Relaxed structures: La3Rh2In3

Films of La3Rh2In3 with (10-10) faces were cut to different thicknesses. Each has the bulk's composition, and bare surfaces. Indices refer to the conventional cell of the ordered crystal (P-62m). The in-plane lattice was held at the bulk's, and all atoms relaxed.

The (10-10) surface of La3Rh2In3 (P-62m), 6.6 Å film, relaxed in r2SCAN:
8
Lattice="7.7066 0 0 0 3.9922 0 0 0 18.5048" pbc="T T F"
In 5.282 1.996 6.613
La 1.586 0 6.968
Rh 0.168 1.996 7.902
La 5.985 0 9.252
In 3.063 1.996 9.252
Rh 0.168 1.996 10.603
La 1.586 0 11.536
In 5.282 1.996 11.892

The (10-10) surface of La3Rh2In3 (P-62m), 6.6 Å film, relaxed in PBEsol:
8
Lattice="7.6113 0 0 0 3.9348 0 0 0 18.5048" pbc="T T F"
In 5.157 1.967 6.677
La 1.606 0 6.976
Rh 0.165 1.967 7.907
La 5.958 0 9.252
In 3.019 1.967 9.252
Rh 0.165 1.967 10.598
La 1.606 0 11.529
In 5.157 1.967 11.828

The (10-10) surface of La3Rh2In3 (P-62m), 13.2 Å film, relaxed in r2SCAN:
16
Lattice="7.7066 0 0 0 3.9922 0 0 0 25.0939" pbc="T T F"
La 1.669 0 6.38
In 4.945 1.996 7.162
Rh 0.087 1.996 7.312
In 2.301 1.996 9.059
La 7.162 0 9.362
In 4.778 1.996 10.764
Rh 7.629 1.996 11.509
La 2.256 0 11.953
La 6.109 0 13.141
Rh 3.775 1.996 13.584
In 0.925 1.996 14.33
La 3.309 0 15.732
In 6.154 1.996 16.035
Rh 3.94 1.996 17.782
In 1.092 1.996 17.932
La 5.522 0 18.714

The (10-10) surface of La3Rh2In3 (P-62m), 13.2 Å film, relaxed in PBEsol:
16
Lattice="7.6113 0 0 0 3.9348 0 0 0 25.0939" pbc="T T F"
La 1.709 0 6.474
In 4.851 1.967 7.294
Rh 0.084 1.967 7.353
In 2.216 1.967 9.152
La 7.056 0 9.386
In 4.715 1.967 10.774
Rh 7.581 1.967 11.506
La 2.233 0 11.977
La 6.039 0 13.117
Rh 3.775 1.967 13.588
In 0.909 1.967 14.32
La 3.251 0 15.708
In 6.022 1.967 15.942
Rh 3.89 1.967 17.741
In 1.045 1.967 17.8
La 5.514 0 18.62

The (10-10) surface of La3Rh2In3 (P-62m), 19.8 Å film, relaxed in r2SCAN:
24
Lattice="7.7066 0 0 0 3.9922 0 0 0 31.683" pbc="T T F"
La 1.724 0 6.346
In 4.965 1.996 7.107
Rh 0.126 1.996 7.244
In 2.27 1.996 9.05
La 7.152 0 9.298
In 4.76 1.996 10.686
Rh 7.65 1.996 11.422
La 2.271 0 11.937
La 6.062 0 13.059
Rh 3.805 1.996 13.609
In 0.899 1.996 14.248
La 3.206 0 15.841
In 5.906 1.996 15.841
In 0.899 1.996 17.435
Rh 3.805 1.996 18.074
La 6.062 0 18.624
La 2.271 0 19.746
Rh 7.65 1.996 20.261
In 4.76 1.996 20.997
La 7.152 0 22.385
In 2.27 1.996 22.633
Rh 0.126 1.996 24.439
In 4.965 1.996 24.576
La 1.724 0 25.337

The (10-10) surface of La3Rh2In3 (P-62m), 19.8 Å film, relaxed in PBEsol:
24
Lattice="7.6113 0 0 0 3.9348 0 0 0 31.683" pbc="T T F"
La 1.742 0 6.478
Rh 0.105 1.967 7.332
In 4.86 1.967 7.287
In 2.196 1.968 9.165
La 7.048 0 9.369
In 4.704 1.967 10.752
Rh 7.589 1.967 11.478
La 2.242 0 11.99
La 5.999 0 13.091
Rh 3.787 1.967 13.634
In 0.896 1.967 14.278
La 3.171 0 15.841
In 5.825 1.967 15.841
In 0.896 1.967 17.405
Rh 3.787 1.967 18.049
La 5.999 0 18.592
La 2.242 0 19.693
Rh 7.589 1.967 20.205
In 4.704 1.967 20.931
La 7.048 0 22.314
In 2.196 1.968 22.518
Rh 0.105 1.967 24.351
In 4.86 1.967 24.396
La 1.742 0 25.205
